Monoclinic KNa7Mn2O6 from first principles

The starting structure is that of RbNa7Co2O6 (C2/m), with Co replaced by Mn, and Rb replaced by K.

Method
VASP relaxed the atoms and the lattice in PBE+U, with PBE PAW potentials (O, Na_pv, K_sv, Mn_pv), a 520 eV cutoff, Gaussian smearing of 0.05 eV, U = 3.9 eV on Mn d and 6×6×2 k-points along the computed cell's own vectors. r2SCAN was run once at that geometry, with no U, from the same starting spins. The spins are collinear and spin–orbit coupling is left out, so no moment has an orbital part. An atom's moment is the part within a sphere round it, so the atoms' moments needn't add up to the cell's. In a test, such moments on V to Ni lay typically 0.2 to 0.4 μB from measured ordered moments. In a test, a search of spin orders like the one below ended with antiparallel spins for three in four known antiferromagnets, and with parallel ones for seven in eight ferromagnets.

Computing times, on virtual CPUs of a shared Intel Xeon server
Method | k-points | Work | Runs | Total CPU time
PBE+U (VASP) | 6×6×2 | 1 cell of 16 atoms, relaxed | 5 | 73 min
r2SCAN (VASP) | 6×6×2 | 1 cell of 16 atoms, fixed geometry | 1 | 41 min
A total includes any relaxation, mostly from another method's geometry, and further runs for band edges, spin states, other properties or references, whose cells and meshes can differ.

The PBE+U formation energy is against the pure elements, each relaxed by the same method but with no U on Mn. It includes the fitted corrections of Wang et al. (2021) that the Materials Project uses: −0.687 eV for each O and −1.668 eV for each Mn. In a test on known compounds, such values lay typically 0.05 eV per atom from measured enthalpies, and over 0.18 in one case of ten. It doesn't show whether the crystal is stable against other compounds.

Structure
The crystal is monoclinic (C2/m). Its 16-atom cell in JSON:
{"lattice_angstrom": [[5.6943, -2.14, -0.0732], [5.6943, 2.14, -0.0732], [-0.4115, 0.0, 11.1556]], "species": ["O", "O", "O", "O", "O", "O", "Na", "Na", "Na", "Na", "Na", "Na", "Na", "K", "Mn", "Mn"], "fractional": [[0.3991, 0.3991, 0.7707], [0.3326, 0.3326, 0.1047], [0.6674, 0.6674, 0.8953], [0.3313, 0.3313, 0.3999], [0.6009, 0.6009, 0.2293], [0.6687, 0.6687, 0.6001], [0.1709, 0.1709, 0.2278], [0.271, 0.271, 0.5967], [0.7599, 0.7599, 0.0875], [0.729, 0.729, 0.4033], [0.8291, 0.8291, 0.7722], [0.2401, 0.2401, 0.9125], [0.5, 0.5, 0.0], [0.0, 0.0, 0.5], [0.4322, 0.4322, 0.2597], [0.5678, 0.5678, 0.7403]]}

Spin moments in μB, in the same order of atoms:
PBE+U: −0.03 0.06 −0.06 0.02 0.03 −0.02 0.00 0.00 0.00 0.00 0.00 0.00 0.00 0.00 4.44 −4.44
r2SCAN: −0.06 0.10 −0.10 0.06 0.06 −0.06 0.00 0.00 0.00 0.00 0.00 0.00 0.00 0.00 4.27 −4.27

Results
Net spin moment of the 16-atom cell: PBE+U gives 0.00 μB, r2SCAN gives 0.00 μB
Formation energy: PBE+U gives −1.581 eV/atom
Volume: PBE+U gives 16.98 Å³ per atom

In PBE+U the state given has antiparallel spins that cancel, and a gap at the computed k-points. Its spins started with sizes of 5 μB on Mn. The crystal was first relaxed from a start with parallel spins, and one other pattern of signs was then tried at that geometry. That lay 4 meV per atom of Mn below the first state, so it was relaxed in its turn and is the one given. The first had parallel spins, with a net moment of 9.99 μB for this cell. So small a difference leaves the true order open. The relaxation kept the symmetry of the atoms and their starting spins. Any distortions of under 0.02 Å were then averaged out.